Tetragonal HfTa2WO10 from first principles

This crystal was built from HfV2WO10 (P4; itself made from NbVO5 by substitution) by replacing V by Ta.

HSE06: hybrid DFT (our DFT code), gave the structure
r2SCAN: meta-GGA DFT (our DFT code), relaxed for itself
PET-OMat-S: machine-learned potential, relaxed for itself

Computing times, on virtual CPUs of a shared Intel Xeon server
Method | k-points | One run
HSE06 (our DFT code) | 3×3×6 | 96 s on 2 CPUs
r2SCAN (our DFT code) | 4×4×7 | 1.8 min on 1 CPU
mBEEF (VASP) | 4×4×7 | not given
r2SCAN+rVV10 (our DFT code) | 4×4×7 | 61 s on 1 CPU
r2SCAN0 (VASP) | 2×2×4 | not given
PET-OMat-S | n/a | under 1 s on 1 CPU
One run is the wall time to compute the 14-atom cell from scratch, at fixed geometry with those k-points, plus any analysis of its bands, orbitals and charges, which differs between methods. Semilocal runs correct the energies, forces and stresses of HSE06 (our DFT code) for a coarse k-mesh, and a single run's time leaves them out.

Spin-orbit coupling is left out of the properties listed below, though the crystal holds W.

The crystal is tetragonal (P4mm). Its primitive cell in fractional coordinates:
a, b, c = 7.103, 7.103, 4.005 Å; α, β, γ = 90°, 90°, 90°
O 0.3001 0 0.2451
O 0.5 0.2376 0.7387
O 0.5 0.5 0.2435
O 0.5 0.7624 0.7387
O 0.6999 0 0.2451
O 0.7624 0.5 0.7387
O 0 0.6999 0.2451
O 0 0 0.7361
O 0 0.3001 0.2451
O 0.2376 0.5 0.7387
Ta 0.5 0 0.5217
Ta 0 0.5 0.5217
Hf 0 0 0.2299
W 0.5 0.5 0.8121

Band gap (eV): HSE06 gives 3.01, r2SCAN gives 1.89
Formation energy (eV/atom): HSE06 gives −2.731, r2SCAN gives −2.883
Volume per atom (Å³): HSE06 gives 14.43, r2SCAN gives 14.37, PET-OMat-S gives 14.80
Harmonic-mean electron mass (m_e): r2SCAN gives 1.024

In HSE06 the gap is indirect. r2SCAN0 typically makes a semiconductor's gap 0.7 eV too wide. The hybrid r2SCAN0 in the program VASP disagrees on the band gap, giving 4.12 eV.

At 0 K, HSE06 finds no imaginary vibration at the zone centre, though PBEsol in our DFT code finds it unstable, with imaginary vibration at the zone centre (down to 25i cm⁻¹).